Relaxed structures: MgZnO2

The Mg and Zn atoms of MgZnO2 were arranged in different patterns on the sites that they share. All patterns used one cell of 12 atoms with 6 of these sites, and the atoms and the lattice relaxed.

MgZnO2 (Cm), relaxed in PBE (VASP):
{"group": "Cm", "cell": {"a": 13.215, "b": 3.042, "c": 6.075, "beta": 103.28}, "sites": [["Mg", "2a", 0.1658, 0, 0.8404], ["Mg", "2a", 0.1667, 0, 0.3405], ["Mg", "2a", 0.3347, 0.5, 0.6745], ["O", "2a", 0.0001, 0, 0.7572], ["O", "2a", 0.0015, 0, 0.2584], ["O", "2a", 0.1665, 0.5, 0.0905], ["O", "2a", 0.1688, 0.5, 0.5918], ["O", "2a", 0.3315, 0, 0.9168], ["O", "2a", 0.3317, 0, 0.4294], ["Zn", "2a", 0.0006, 0.5, 0.5076], ["Zn", "2a", 0.3336, 0.5, 0.1745], ["Zn", "2a", 0.4989, 0, 0.007]]}
